Relaxed structures: Si3CGe2

One point defect at a time was put into Si3CGe2: C vacancy; Ge vacancy (site 2 of 2); C interstitial. The perfect cell has 24 atoms. Its lattice was held, and the atoms relaxed.

A neutral C vacancy in Si3CGe2 (P3m1), 24-atom cell, relaxed in PBEsol (GPAW):
{"group": "P3m1", "cell": {"a": 7.287, "c": 9.113}, "sites": [["C", "3d", 0.0197, 0.5099, 0.0966], ["Ge", "1b", "1/3", "2/3", 0.4148], ["Ge", "1c", "2/3", "1/3", 0.7651], ["Ge", "3d", 0.1655, 0.3311, 0.7803], ["Ge", "3d", 0.2967, 0.1483, 0.3969], ["Si", "1a", 0, 0, 0.1547], ["Si", "1b", "1/3", "2/3", 0.6748], ["Si", "1c", "2/3", "1/3", 0.0362], ["Si", "3d", 0, 0.5, 0.3055], ["Si", "3d", 0.1823, 0.3646, 0.0454], ["Si", "3d", 0.3272, 0.1636, 0.6642]]}

A neutral C interstitial in Si3CGe2 (P3m1), 24-atom cell, relaxed in PBEsol (GPAW):
25
Lattice="7.2867 0 0 -3.6434 6.3105 0 0 0 9.1132" pbc="T T T"
Si 1.835 3.439 0.313
Si 0.012 6.072 0.278
Si 3.659 6.072 0.278
Si 5.478 3.057 0.354
C 1.835 0.426 0.68
C 5.478 0.952 0.803
C 0.087 4.215 0.821
C 3.583 4.215 0.821
C 1.835 1.785 1.057
Si 5.478 0.987 2.693
Si -0.011 4.241 2.71
Si 3.681 4.241 2.71
Si 1.835 1.341 2.843
Ge -1.808 5.41 3.604
Ge 1.835 5.219 3.705
Ge -0.13 2.175 3.787
Ge 3.8 2.175 3.787
Si -1.808 5.27 6.007
Si 1.835 5.263 6.042
Si -0.009 2.121 6.152
Si 3.679 2.121 6.152
Ge 1.835 3.187 7.049
Ge -3.625 6.29 7.016
Ge 0.009 6.29 7.016
Ge -1.808 3.208 7.091
